Relaxed structures: LaAl2

In LaAl2, every La atom was replaced by Sc, Y or Lu. Each began in the structure of LaAl2, and the atoms and the lattice relaxed within its symmetry.

LaAl2 (Fd-3m), relaxed in PBEsol+SOC (VASP):
{"group": "Fd-3m", "origin": 2, "cell": {"a": 8.059}, "sites": [["Al", "16d", 0, 0, 0.5], ["La", "8a", 0.125, 0.125, 0.125]]}

ScAl2 (Fd-3m), relaxed in PBEsol+SOC (VASP):
{"group": "Fd-3m", "origin": 2, "cell": {"a": 7.53}, "sites": [["Al", "16d", 0, 0, 0.5], ["Sc", "8a", 0.125, 0.125, 0.125]]}

YAl2 (Fd-3m), relaxed in PBEsol+SOC (VASP):
{"group": "Fd-3m", "origin": 2, "cell": {"a": 7.807}, "sites": [["Al", "16d", 0, 0, 0.5], ["Y", "8a", 0.125, 0.125, 0.125]]}

LuAl2 (Fd-3m), relaxed in PBEsol+SOC (VASP):
{"group": "Fd-3m", "origin": 2, "cell": {"a": 7.672}, "sites": [["Al", "16d", 0, 0, 0.5], ["Lu", "8a", 0.125, 0.125, 0.125]]}

LuAl2 (Fd-3m), held on the lattice of LaAl2, relaxed in PBEsol (our DFT code):
{"group": "Fd-3m", "origin": 2, "cell": {"a": 8.059}, "sites": [["Al", "16d", 0, 0, 0.5], ["Lu", "8a", 0.125, 0.125, 0.125]]}

LuAl2 (Fd-3m), held on the lattice of LaAl2, relaxed in PBEsol+SOC (VASP):
{"group": "Fd-3m", "origin": 2, "cell": {"a": 8.059}, "sites": [["Al", "16d", 0, 0, 0.5], ["Lu", "8a", 0.125, 0.125, 0.125]]}

LuAl2 (Fd-3m), held on the lattice of LaAl2, relaxed in r2SCAN (our DFT code):
{"group": "Fd-3m", "origin": 2, "cell": {"a": 8.134}, "sites": [["Al", "16d", 0, 0, 0.5], ["Lu", "8a", 0.125, 0.125, 0.125]]}
